Relaxed structures: NiCuAl2

In NiCuAl2, every Ni atom was replaced by Co or Ag. Each began in the structure of NiCuAl2, and the atoms and the lattice relaxed within its symmetry.

AgCuAl2 (P4/mmm), held on the lattice of NiCuAl2, relaxed in PBE (VASP):
{"group": "P4/mmm", "cell": {"a": 2.934, "c": 5.892}, "sites": [["Ag", "1d", 0.5, 0.5, 0.5], ["Al", "2g", 0, 0, 0.2281], ["Cu", "1c", 0.5, 0.5, 0]]}
